Magnetic moments of AgCuMn2O4 (P63/mmc)

The starting structure is that of AgCoO2 (P63/mmc), with Co replaced by Mn, and the Ag on one of its sites replaced by Cu.

Method
VASP relaxed the atoms and the lattice in PBE+U, with PBE PAW potentials (O, Mn_pv, Cu, Ag), a 520 eV cutoff, Gaussian smearing of 0.05 eV, U = 3.9 eV on Mn d and 9×9×1 k-points along the computed cell's own vectors. r2SCAN was run once at that geometry, with no U, from the same starting spins. The spins are collinear and spin–orbit coupling is left out, so no moment has an orbital part. An atom's moment is the part within a sphere round it, so the atoms' moments needn't add up to the cell's. In a test, such moments on V to Ni lay typically 0.2 to 0.4 μB from measured ordered moments. In a test, a search of spin orders like the one below ended with antiparallel spins for three in four known antiferromagnets, and with parallel ones for seven in eight ferromagnets.

Computing times, on virtual CPUs of a shared server
Method | k-points | Work | Runs | Total CPU time
PBE+U (VASP) | 9×9×1 | 1 cell of 16 atoms, relaxed | 6 | 1.9 h
r2SCAN (VASP) | 9×9×1 | 1 cell of 16 atoms, fixed geometry | 1 | 37 min
A total includes any relaxation, mostly from another method's geometry, and further runs for band edges, spin states, other properties or references, whose cells and meshes can differ.

A machine-learned potential finds that the relaxed structure, once disturbed, distorts and gains about 20 meV per atom or more. In a metal, r2SCAN tends to overstate moments. The PBE+U formation energy is against the pure elements, each relaxed by the same method but with no U on Mn. It includes the fitted corrections of Wang et al. (2021) that the Materials Project uses: −0.687 eV for each O and −1.668 eV for each Mn. In a test on known compounds, such values lay typically 0.05 eV per atom from measured enthalpies, and over 0.18 in one case of ten. It doesn't show whether the crystal is stable against other compounds.

Results
Property | Method and value
Net spin moment of the 16-atom cell | PBE+U gives 16.00 μB, r2SCAN gives 16.00 μB
Formation energy | PBE+U gives −1.456 eV/atom
Volume | PBE+U gives 12.68 Å³ per atom

In PBE+U the state given has parallel spins, and no gap or one of under 0.1 eV. Its spins started with sizes of 5 μB on Mn and 1 μB on Cu. The crystal was first relaxed from a start with parallel spins, and two other patterns of signs were then tried at that geometry. The first state is the one given. The nearest other had antiparallel spins that cancel, and lay 5 meV per atom of Mn above it. So small a difference leaves the true order open. The relaxation kept the symmetry of the atoms and their starting spins. Any distortions of under 0.02 Å were then averaged out.

Structure
The crystal is hexagonal (P63/mmc). Its 16-atom cell in JSON:
{"lattice_angstrom": [[3.1385, 0.0, 0.0], [-1.5693, 2.718, 0.0], [0.0, 0.0, 23.7785]], "species": ["O", "O", "O", "O", "O", "O", "O", "O", "Mn", "Mn", "Mn", "Mn", "Cu", "Cu", "Ag", "Ag"], "fractional": [[0.0, 0.0, 0.4232], [0.0, 0.0, 0.5768], [0.0, 0.0, 0.9232], [0.0, 0.0, 0.0768], [0.6667, 0.3333, 0.3379], [0.3333, 0.6667, 0.6621], [0.3333, 0.6667, 0.8379], [0.6667, 0.3333, 0.1621], [0.3333, 0.6667, 0.3799], [0.6667, 0.3333, 0.6201], [0.6667, 0.3333, 0.8799], [0.3333, 0.6667, 0.1201], [0.0, 0.0, 0.5], [0.0, 0.0, 0.0], [0.6667, 0.3333, 0.25], [0.3333, 0.6667, 0.75]]}

Spin moments in μB, in the same order of atoms:
PBE+U: −0.11 −0.11 −0.11 −0.11 −0.11 −0.11 −0.11 −0.11 4.15 4.15 4.15 4.15 −0.12 −0.12 −0.01 −0.01
r2SCAN: −0.04 −0.04 −0.04 −0.04 −0.03 −0.03 −0.03 −0.03 3.93 3.93 3.93 3.93 −0.06 −0.06 0.02 0.02